Relaxed structures: Ti2GeSi3

The amount of Nb in Ti2GeSi3 was varied, by putting it in place of one Ti atom (next to 2 Ge and 8 Si) in cells of 48 and 12 atoms. In each cell the atoms and the lattice relaxed.

Ti2GeSi3 (P2), relaxed in PBEsol:
{"group": "P2", "cell": {"a": 4.814, "b": 8.271, "c": 4.91, "beta": 119.33}, "sites": [["Ge", "1c", 0.5, 0.335, 0], ["Ge", "1d", 0.5, 0.0837, 0.5], ["Si", "1a", 0, 0.1629, 0], ["Si", "1a", 0, 0.8353, 0], ["Si", "1b", 0, 0.587, 0.5], ["Si", "1b", 0, 0.9093, 0.5], ["Si", "1c", 0.5, 0.6673, 0], ["Si", "1d", 0.5, 0.4216, 0.5], ["Ti", "1a", 0, 0.5013, 0], ["Ti", "1b", 0, 0.2504, 0.5], ["Ti", "1c", 0.5, 0.9973, 0], ["Ti", "1d", 0.5, 0.7489, 0.5]]}

Nb substituting for Ti (next to 2 Ge and 8 Si) in Ti2GeSi3 (P2), 6.25% Nb, relaxed in PBEsol:
48
Lattice="-2.4133 -8.2838 4.2785 2.4133 -8.2838 -4.2785 9.6474 0 -0.0033" pbc="T T T"
Si 8.423 -4.889 -2.159
Si 6.033 -11.781 -2.141
Si 10.83 -11.749 -2.126
Ti 3.617 -10.359 -2.142
Ti 8.438 -10.355 -2.14
Ge 6.029 -8.981 -2.138
Ge 10.853 -8.979 -2.143
Si 3.618 -7.532 -2.14
Si 8.441 -7.536 -2.143
Ti 6.028 -6.207 -2.142
Ti 10.851 -6.203 -2.141
Si 3.621 -4.862 -2.139
Ti 2.411 -16.545 0.002
Ti 7.236 -16.545 -0.006
Si 0 -15.197 0
Si 4.824 -15.206 -0.002
Si 2.408 -13.812 0.002
Si 7.239 -13.812 -0.005
Ti 0 -12.442 0
Ti 4.824 -12.431 -0.002
Ge 2.417 -11.058 0
Ge 7.231 -11.058 -0.003
Si 0 -9.639 0
Si 4.824 -9.629 -0.002
Ti 2.412 -8.258 -0.002
Ti 7.236 -8.258 -0.002
Si 0 -6.933 0
Si 4.824 -6.927 -0.002
Si 2.427 -5.528 -0.002
Si 7.22 -5.528 -0.001
Nb 0 -4.154 0
Ti 4.824 -4.153 -0.002
Ge 2.433 -2.768 0.003
Ge 7.214 -2.768 -0.007
Si 0 -1.336 0
Si 4.824 -1.336 -0.002
Si 3.615 -11.781 2.138
Si -1.182 -11.749 2.123
Ti 1.209 -10.355 2.136
Ti 6.031 -10.359 2.139
Ge -1.206 -8.979 2.14
Ge 3.618 -8.981 2.135
Si 1.207 -7.536 2.139
Si 6.03 -7.532 2.137
Ti -1.204 -6.203 2.138
Ti 3.619 -6.207 2.138
Si 6.026 -4.862 2.136
Si 1.224 -4.889 2.156

Nb substituting for Ti (next to 2 Ge and 8 Si) in Ti2GeSi3 (P2), 6.25% Nb, relaxed in r2SCAN:
48
Lattice="-2.4256 -8.3441 4.291 2.4256 -8.3441 -4.291 9.6964 0 -0.0033" pbc="T T T"
Si 8.465 -4.938 -2.163
Si 6.064 -11.865 -2.147
Si 10.884 -11.83 -2.134
Ti 3.636 -10.434 -2.149
Ti 8.481 -10.431 -2.146
Ge 1.212 -9.05 -2.146
Ge 6.06 -9.051 -2.144
Si 3.636 -7.571 -2.146
Si 8.484 -7.575 -2.149
Ti 6.059 -6.252 -2.148
Ti 10.907 -6.249 -2.147
Si 3.64 -4.908 -2.146
Ti 2.423 -16.665 0.002
Ti 7.273 -16.665 -0.006
Si 0 -15.318 0
Si 4.848 -15.329 -0.002
Si 2.421 -13.907 0.002
Si 7.275 -13.907 -0.005
Ti 0 -12.533 0
Ti 4.848 -12.524 -0.002
Ge 2.429 -11.146 -0.001
Ge 7.268 -11.146 -0.002
Si 0 -9.698 0
Si 4.848 -9.687 -0.002
Ti 2.424 -8.316 -0.002
Ti 7.272 -8.316 -0.001
Si 0 -6.992 0
Si 4.848 -6.99 -0.002
Si 2.441 -5.562 -0.003
Si 7.256 -5.562 0
Nb 0 -4.186 0
Ti 4.848 -4.186 -0.002
Ge 2.447 -2.795 0.004
Ge 7.25 -2.795 -0.008
Si 0 -1.336 0
Si 4.848 -1.334 -0.002
Si 3.632 -11.865 2.144
Si -1.187 -11.83 2.131
Ti 1.215 -10.431 2.143
Ti 6.061 -10.434 2.145
Ge -1.212 -9.05 2.146
Ge 3.636 -9.051 2.141
Si 1.212 -7.575 2.146
Si 6.06 -7.571 2.143
Ti 3.637 -6.252 2.144
Ti -1.21 -6.249 2.144
Si 6.056 -4.908 2.142
Si 1.231 -4.938 2.16

Nb substituting for Ti (next to 2 Ge and 8 Si) in Ti2GeSi3 (P2), 25% Nb, relaxed in PBEsol:
12
Lattice="4.8365 0 -0.0022 -2.4163 0 -4.2872 0 8.2992 0" pbc="T T T"
Si -1.208 0.748 -2.144
Ti 1.21 2.082 -2.145
Si -1.208 3.371 -2.144
Si 1.21 4.854 -2.145
Ti -1.208 6.226 -2.144
Ge 1.21 7.601 -2.145
Ti 2.418 0.025 -0.001
Si 0 1.343 0
Si 2.418 2.753 -0.001
Nb 0 4.134 0
Ge 2.418 5.538 -0.001
Si 0 6.97 0

Nb substituting for Ti (next to 2 Ge and 8 Si) in Ti2GeSi3 (P2), 25% Nb, relaxed in r2SCAN:
12
Lattice="4.8612 0 -0.0021 -2.4287 0 -4.2958 0 8.3683 0" pbc="T T T"
Si -1.214 0.77 -2.148
Ti 1.216 2.099 -2.149
Si -1.214 3.384 -2.148
Si 1.216 4.901 -2.149
Ti -1.214 6.278 -2.148
Ge 1.216 7.656 -2.149
Ti 2.431 0.026 -0.001
Si 0 1.345 0
Si 2.431 2.783 -0.001
Nb 0 4.166 0
Ge 2.431 5.576 -0.001
Si 0 7.04 0
